Relaxed structures: Nb2TiC3

Films of Nb2TiC3 with (010) faces were cut to different thicknesses. Each has the bulk's composition, and bare surfaces. Indices refer to the conventional cell of the ordered crystal (C2/m). On the cubic axes of the simpler crystal in which Ti and Nb aren't told apart, (010) is of the type {110}. The in-plane lattice was held at the bulk's, and all atoms relaxed.

Nb2TiC3 (C2/m), relaxed in r2SCAN+D3(BJ):
{"group": "C2/m", "cell": {"a": 5.41, "b": 9.371, "c": 5.409, "beta": 109.47}, "sites": [["C", "4i", 0.2446, 0.5, 0.2463], ["C", "8j", 0.2494, 0.3314, 0.7547], ["Nb", "2a", 0, 0, 0], ["Nb", "2d", 0, 0.5, 0.5], ["Nb", "4h", 0, 0.1685, 0.5], ["Ti", "4g", 0, 0.3332, 0]]}

The (010) surface of Nb2TiC3 (C2/m), 4.7 Å film, relaxed in r2SCAN:
12
Lattice="5.4272 -0.0009 0 -1.8091 5.1205 0 0 0 16.1491" pbc="T T F"
C 3.612 1.284 6.5
C 0.006 3.836 6.5
Ti 0 0 6.691
Nb 1.809 2.56 6.662
Nb 2.714 0 8.075
C 0.89 1.26 8.075
Nb -0.905 2.56 8.075
C 2.728 3.86 8.075
Ti 0 0 9.458
Nb 1.809 2.56 9.487
C 3.612 1.284 9.649
C 0.006 3.836 9.649

The (010) surface of Nb2TiC3 (C2/m), 4.7 Å film, relaxed in PBEsol:
12
Lattice="5.3892 0 0 -1.7955 5.0832 0 0 0 16.1491" pbc="T T F"
C 3.588 1.275 6.509
C 0.006 3.809 6.509
Ti 0 0 6.697
Nb 1.797 2.542 6.662
Nb 2.695 0 8.075
C 0.888 1.257 8.075
Nb -0.898 2.542 8.075
C 2.705 3.827 8.075
Ti 0 0 9.452
Nb 1.797 2.542 9.487
C 3.588 1.275 9.641
C 0.006 3.809 9.641

The (010) surface of Nb2TiC3 (C2/m), 4.7 Å film, relaxed in r2SCAN+D3(BJ):
12
Lattice="5.4102 0 0 -1.8025 5.1011 0 0 0 16.1491" pbc="T T F"
C 3.603 1.278 6.497
C 0.005 3.823 6.497
Ti 0 0 6.689
Nb 1.804 2.551 6.659
Nb 2.705 0 8.075
C 0.889 1.257 8.075
Nb -0.901 2.551 8.075
C 2.719 3.844 8.075
Ti 0 0 9.46
Nb 1.804 2.551 9.49
C 3.603 1.278 9.652
C 0.005 3.823 9.652

The (010) surface of Nb2TiC3 (C2/m), 9.3 Å film, relaxed in r2SCAN:
24
Lattice="5.4272 -0.0009 0 -1.8091 5.1205 0 0 0 20.818" pbc="T T F"
C 3.599 1.292 6.514
C 0.019 3.827 6.514
Nb 1.809 2.56 6.649
Ti 0 0 6.686
Nb 2.714 0 7.984
C 0.893 1.259 8.013
Nb -0.905 2.56 7.999
C 2.725 3.86 8.013
C 3.642 1.282 9.65
Nb 1.809 2.56 9.645
C -0.024 3.838 9.65
Ti 0 0 9.658
Nb 2.714 0 11.173
C 0.881 1.277 11.168
Ti -0.905 2.56 11.159
C 2.738 3.842 11.168
Nb 0 0 12.819
C 3.63 1.3 12.805
Nb 1.809 2.56 12.834
C -0.012 3.819 12.805
Ti -0.905 2.56 14.132
Nb 2.714 0 14.169
C 0.924 1.267 14.304
C 2.694 3.853 14.304

The (010) surface of Nb2TiC3 (C2/m), 9.3 Å film, relaxed in PBEsol:
24
Lattice="5.3892 0 0 -1.7955 5.0832 0 0 0 20.818" pbc="T T F"
C 3.577 1.282 6.531
C 0.017 3.802 6.531
Ti 0 0 6.706
Nb 1.797 2.542 6.674
Nb 2.695 0 8.019
C 0.887 1.251 8.041
Nb -0.898 2.542 8.031
C 2.707 3.832 8.041
C 3.619 1.272 9.649
Nb 1.797 2.542 9.647
C -0.026 3.811 9.649
Ti 0 0 9.654
Nb 2.695 0 11.171
C 0.872 1.269 11.169
Ti -0.898 2.542 11.164
C 2.721 3.814 11.169
Nb 0 0 12.787
C 3.605 1.291 12.777
Nb 1.797 2.542 12.799
C -0.011 3.793 12.777
Nb 2.695 0 14.144
Ti -0.898 2.542 14.112
C 0.915 1.26 14.287
C 2.679 3.823 14.287

The (010) surface of Nb2TiC3 (C2/m), 9.3 Å film, relaxed in r2SCAN+D3(BJ):
24
Lattice="5.4103 0.0001 0 -1.8025 5.101 0 0 0 20.818" pbc="T T F"
C 3.59 1.286 6.516
C 0.018 3.815 6.516
Ti 0 0 6.69
Nb 1.804 2.551 6.652
Nb 2.705 0 7.994
C 0.89 1.254 8.02
Nb -0.901 2.551 8.009
C 2.718 3.847 8.02
Nb 1.804 2.551 9.645
Ti 0 0 9.658
C 3.632 1.277 9.651
C -0.024 3.824 9.651
Nb 2.705 0 11.173
C 0.877 1.273 11.167
Ti -0.901 2.551 11.16
C 2.731 3.828 11.167
Nb 0 0 12.809
C 3.619 1.296 12.798
Nb 1.804 2.551 12.824
C -0.011 3.805 12.798
Ti -0.901 2.551 14.128
Nb 2.705 0 14.166
C 0.919 1.264 14.302
C 2.689 3.837 14.302

The (010) surface of Nb2TiC3 (C2/m), 14.0 Å film, relaxed in r2SCAN:
36
Lattice="5.4272 -0.0009 0 -1.8091 5.1205 0 0 0 25.4868" pbc="T T F"
C 3.599 1.293 6.498
C 0.019 3.827 6.498
Nb 1.809 2.56 6.636
Ti 0 0 6.671
Nb 2.714 0 7.957
C 0.891 1.257 7.999
Nb -0.905 2.56 7.985
C 2.727 3.863 7.999
Ti 0 0 9.628
C 3.641 1.276 9.637
Nb 1.809 2.56 9.612
C -0.023 3.843 9.637
Nb 2.714 0 11.152
C 0.879 1.279 11.165
Ti -0.905 2.56 11.174
C 2.739 3.841 11.165
Nb 0 0 12.743
C 3.628 1.308 12.743
Nb 1.809 2.56 12.743
C -0.01 3.812 12.743
Nb 2.714 0 14.335
C 0.879 1.279 14.322
Ti -0.905 2.56 14.313
C 2.739 3.841 14.322
C 3.641 1.276 15.85
C -0.023 3.843 15.85
Ti 0 0 15.859
Nb 1.809 2.56 15.875
Nb 2.714 0 17.53
C 0.891 1.257 17.487
Nb -0.905 2.56 17.502
C 2.727 3.863 17.487
Ti 0 0 18.816
Nb 1.809 2.56 18.851
C 3.599 1.293 18.989
C 0.019 3.827 18.989

The (010) surface of Nb2TiC3 (C2/m), 14.0 Å film, relaxed in PBEsol:
36
Lattice="5.3892 0 0 -1.7955 5.0832 0 0 0 25.4868" pbc="T T F"
C 3.577 1.282 6.529
C 0.016 3.802 6.529
Ti 0 0 6.708
Nb 1.797 2.542 6.678
Nb 2.695 0 8.011
C 0.885 1.249 8.043
Nb -0.898 2.542 8.031
C 2.708 3.834 8.043
Ti 0 0 9.645
Nb 1.797 2.542 9.638
C 3.619 1.268 9.655
C -0.025 3.815 9.655
Nb 2.695 0 11.171
C 0.872 1.27 11.177
Ti -0.898 2.542 11.186
C 2.722 3.813 11.177
Nb 0 0 12.743
C 3.605 1.3 12.743
Nb 1.797 2.542 12.743
C -0.011 3.783 12.743
Nb 2.695 0 14.316
C 0.872 1.27 14.31
Ti -0.898 2.542 14.301
C 2.722 3.813 14.31
Ti 0 0 15.842
C 3.619 1.268 15.832
Nb 1.797 2.542 15.849
C -0.025 3.815 15.832
C 0.885 1.249 17.444
C 2.708 3.834 17.444
Nb 2.695 0 17.476
Nb -0.898 2.542 17.456
Ti 0 0 18.778
Nb 1.797 2.542 18.809
C 3.577 1.282 18.958
C 0.016 3.802 18.958

The (010) surface of Nb2TiC3 (C2/m), 14.0 Å film, relaxed in r2SCAN+D3(BJ):
36
Lattice="5.4103 0.0001 0 -1.8025 5.101 0 0 0 25.4868" pbc="T T F"
C 3.59 1.287 6.508
C 0.018 3.814 6.508
Nb 1.804 2.551 6.647
Ti 0 0 6.684
Nb 2.705 0 7.976
C 0.888 1.252 8.014
Nb -0.901 2.551 8.003
C 2.72 3.849 8.014
Ti 0 0 9.638
C 3.631 1.272 9.646
Nb 1.804 2.551 9.622
C -0.023 3.829 9.646
Nb 2.705 0 11.159
C 0.876 1.274 11.17
Ti -0.901 2.551 11.18
C 2.732 3.827 11.17
Nb 0 0 12.743
C 3.618 1.304 12.743
Nb 1.804 2.551 12.743
C -0.01 3.797 12.743
Nb 2.705 0 14.328
C 0.876 1.274 14.317
Ti -0.901 2.551 14.307
C 2.732 3.827 14.317
Ti 0 0 15.849
C 3.631 1.272 15.841
C -0.023 3.829 15.841
Nb 1.804 2.551 15.864
Nb 2.705 0 17.511
C 0.888 1.252 17.473
Nb -0.901 2.551 17.484
C 2.72 3.849 17.473
Ti 0 0 18.803
Nb 1.804 2.551 18.839
C 3.59 1.287 18.979
C 0.018 3.814 18.979
